Relaxed structures: Sc2O2S

In Sc2O2S, every S atom was replaced by Se or Te. Each began in the structure of Sc2O2S, and the atoms and the lattice relaxed within its symmetry.

Sc2O2S (P-3m1), relaxed in LDA (ABINIT):
{"group": "P-3m1", "cell": {"a": 3.472, "c": 6.146}, "sites": [["O", "2d", "1/3", "2/3", 0.6299], ["S", "1a", 0, 0, 0], ["Sc", "2d", "1/3", "2/3", 0.2861]]}

Sc2O2Se (P-3m1), relaxed in PBEsol (VASP):
{"group": "P-3m1", "cell": {"a": 3.556, "c": 6.424}, "sites": [["O", "2d", "1/3", "2/3", 0.6266], ["Sc", "2d", "1/3", "2/3", 0.2954], ["Se", "1a", 0, 0, 0]]}

Sc2O2Se (P-3m1), relaxed in LDA (ABINIT):
{"group": "P-3m1", "cell": {"a": 3.514, "c": 6.347}, "sites": [["O", "2d", "1/3", "2/3", 0.6265], ["Sc", "2d", "1/3", "2/3", 0.2956], ["Se", "1a", 0, 0, 0]]}

Sc2O2Te (P-3m1), relaxed in PBEsol (VASP):
{"group": "P-3m1", "cell": {"a": 3.617, "c": 6.854}, "sites": [["O", "2d", "1/3", "2/3", 0.6212], ["Sc", "2d", "1/3", "2/3", 0.3128], ["Te", "1a", 0, 0, 0]]}

Sc2O2Te (P-3m1), relaxed in LDA (ABINIT):
{"group": "P-3m1", "cell": {"a": 3.572, "c": 6.786}, "sites": [["O", "2d", "1/3", "2/3", 0.6213], ["Sc", "2d", "1/3", "2/3", 0.3137], ["Te", "1a", 0, 0, 0]]}

Sc2O2Te (P-3m1), relaxed in LAK (VASP):
{"group": "P-3m1", "cell": {"a": 3.697, "c": 6.925}, "sites": [["O", "2d", "1/3", "2/3", 0.6195], ["Sc", "2d", "1/3", "2/3", 0.3108], ["Te", "1a", 0, 0, 0]]}

Sc2O2Se (P-3m1), held on the lattice of Sc2O2S, relaxed in r2SCAN (VASP):
{"group": "P-3m1", "cell": {"a": 3.541, "c": 6.268}, "sites": [["O", "2d", "1/3", "2/3", 0.6277], ["Sc", "2d", "1/3", "2/3", 0.2928], ["Se", "1a", 0, 0, 0]]}

Sc2O2Se (P-3m1), held on the lattice of Sc2O2S, relaxed in PBEsol (VASP):
{"group": "P-3m1", "cell": {"a": 3.512, "c": 6.217}, "sites": [["O", "2d", "1/3", "2/3", 0.6285], ["Sc", "2d", "1/3", "2/3", 0.2928], ["Se", "1a", 0, 0, 0]]}

Sc2O2Se (P-3m1), held on the lattice of Sc2O2S, relaxed in LDA (ABINIT):
{"group": "P-3m1", "cell": {"a": 3.472, "c": 6.146}, "sites": [["O", "2d", "1/3", "2/3", 0.6285], ["Sc", "2d", "1/3", "2/3", 0.293], ["Se", "1a", 0, 0, 0]]}
